Relaxed structures: Co4Al3Ge

In Co4Al3Ge, a fraction x of the Al atoms was replaced by In. Every composition used one cell of 8 atoms with 3 of these sites, and the atoms and the lattice relaxed.

Co4Al3Ge (Pmmm), spin-polarized, relaxed in HSE06 (doubtful):
{"group": "Pmmm", "cell": {"a": 2.851, "b": 4.022, "c": 8.047}, "sites": [["Al", "1f", 0.5, 0.5, 0], ["Al", "2s", 0.5, 0, 0.2444], ["Co", "1a", 0, 0, 0], ["Co", "1c", 0, 0, 0.5], ["Co", "2r", 0, 0.5, 0.2566], ["Ge", "1h", 0.5, 0.5, 0.5]]}

Co4Al3Ge (Pmmm), spin-polarized, relaxed in HSEsol (doubtful):
{"group": "Pmmm", "cell": {"a": 2.825, "b": 3.982, "c": 7.959}, "sites": [["Al", "1f", 0.5, 0.5, 0], ["Al", "2s", 0.5, 0, 0.245], ["Co", "1a", 0, 0, 0], ["Co", "1c", 0, 0, 0.5], ["Co", "2r", 0, 0.5, 0.2556], ["Ge", "1h", 0.5, 0.5, 0.5]]}

Co4Al2InGe (Pmmm), spin-polarized, relaxed in PBEsol:
{"group": "Pmmm", "cell": {"a": 2.913, "b": 4.123, "c": 8.169}, "sites": [["Al", "2s", 0.5, 0, 0.2523], ["Co", "1a", 0, 0, 0], ["Co", "1c", 0, 0, 0.5], ["Co", "2r", 0, 0.5, 0.2736], ["Ge", "1h", 0.5, 0.5, 0.5], ["In", "1f", 0.5, 0.5, 0]]}

Co4Al2InGe (Pmmm), spin-polarized, relaxed in HSE06 (doubtful):
{"group": "Pmmm", "cell": {"a": 2.945, "b": 4.175, "c": 8.231}, "sites": [["Al", "2s", 0.5, 0, 0.2558], ["Co", "1a", 0, 0, 0], ["Co", "1c", 0, 0, 0.5], ["Co", "2r", 0, 0.5, 0.2732], ["Ge", "1h", 0.5, 0.5, 0.5], ["In", "1f", 0.5, 0.5, 0]]}

Co4Al2InGe (Pmmm), spin-polarized, relaxed in HSEsol (doubtful):
{"group": "Pmmm", "cell": {"a": 2.907, "b": 4.128, "c": 8.144}, "sites": [["Al", "2s", 0.5, 0, 0.2546], ["Co", "1a", 0, 0, 0], ["Co", "1c", 0, 0, 0.5], ["Co", "2r", 0, 0.5, 0.2728], ["Ge", "1h", 0.5, 0.5, 0.5], ["In", "1f", 0.5, 0.5, 0]]}

Co4AlIn2Ge (Pmmm), spin-polarized, relaxed in PBEsol:
{"group": "Pmmm", "cell": {"a": 2.99, "b": 4.188, "c": 8.419}, "sites": [["Al", "1f", 0.5, 0.5, 0], ["Co", "1a", 0, 0, 0], ["Co", "1c", 0, 0, 0.5], ["Co", "2r", 0, 0.5, 0.2704], ["Ge", "1h", 0.5, 0.5, 0.5], ["In", "2s", 0.5, 0, 0.2449]]}

Co4In3Ge (Pmmm), spin-polarized, relaxed in PBEsol:
{"group": "Pmmm", "cell": {"a": 3.024, "b": 4.28, "c": 8.642}, "sites": [["Co", "1a", 0, 0, 0], ["Co", "1c", 0, 0, 0.5], ["Co", "2r", 0, 0.5, 0.2882], ["Ge", "1h", 0.5, 0.5, 0.5], ["In", "1f", 0.5, 0.5, 0], ["In", "2s", 0.5, 0, 0.2498]]}

Co4In3Ge (Pmmm), spin-polarized, relaxed in HSEsol (doubtful):
{"group": "Pmmm", "cell": {"a": 3.098, "b": 4.326, "c": 8.655}, "sites": [["Co", "1a", 0, 0, 0], ["Co", "1c", 0, 0, 0.5], ["Co", "2r", 0, 0.5, 0.2926], ["Ge", "1h", 0.5, 0.5, 0.5], ["In", "1f", 0.5, 0.5, 0], ["In", "2s", 0.5, 0, 0.2508]]}
